Computed properties of BeZn3Se2Te2 (Pmm2)

This crystal was built from BeHg3Se2Te2 (Pmm2; itself made from HgTe by substitution) by replacing Hg by Zn.

Method
VASP relaxed the cell in r2SCAN, with PBE PAW potentials (Be, Zn, Se, Te), a 450 eV cutoff, Gaussian smearing of 0.02 eV. That geometry also served for the hybrid HSE06 (VASP). A copy was also relaxed with PBEsol (GPAW).

Computing times, on virtual CPUs of a shared Intel Xeon server
Method | k-points | One run
r2SCAN (VASP) | 7×7×2 | not given
PBEsol (GPAW) | 7×7×2 | 5.5 min on 2 CPUs
revM11 (VASP) | 4×4×1 | not given
HSE06 (VASP) | 4×4×1 | not given
One run is the wall time to compute the 8-atom cell from scratch, at fixed geometry with those k-points, plus any analysis of its bands, orbitals and charges, which differs between methods.

Spin-orbit coupling is left out of the properties listed below, though the crystal holds Te. Optical values are for the mean permittivity over polarisations, from direct transitions, broadened by 0.1 eV or more, and lack excitons, local fields and phonons. They have a k-mesh of their own (12×12×4), which can leave them a few per cent off. For HSE06 they come from the transitions of r2SCAN, all moved by the difference between the direct gaps, which can jump by a few tenths of an eV where that gap changes its k-point or its bands. The onset of absorption is not the band gap. In tests on known crystals, it was typically 23% too low in PBEsol and 8% too low in r2SCAN, but 9% too high with the hybrid HSE06.

Structure
{"space_group": "Pmm2 (No. 25)", "abc_angstrom": [4.076, 4.089, 11.56], "angles": [90, 90, 90], "sites": [["Be", "1a", 0, 0, 0.481], ["Se", "1c", 0.5, 0, 0.3809], ["Se", "1b", 0, 0.5, 0.1398], ["Te", "1b", 0, 0.5, 0.5995], ["Te", "1c", 0.5, 0, 0.8792], ["Zn", "1a", 0, 0, 0.0194], ["Zn", "1d", 0.5, 0.5, 0.2603], ["Zn", "1d", 0.5, 0.5, 0.7399]]}

Properties
Property | r2SCAN | HSE06 | PBEsol
Band gap (eV) | 1.89 | 2.34 | 1.36
Formation energy (eV/atom) | −0.663 | n/a | −0.509
Volume per atom (Å³) | 24.09 | n/a | 23.56
Onset of strong absorption (10 per μm), in eV | 2.97 | 3.37 | 2.51

In r2SCAN the gap is direct; the valence edge is mainly Te p; the conduction edge is mainly Zn s and Se s. revM11 typically makes a semiconductor's gap 4.3 eV too wide. The hybrid revM11 in the program VASP disagrees on the band gap, giving 6.89 eV.

Stability
At 0 K, SG4 in the program VASP finds no imaginary vibration at the zone centre.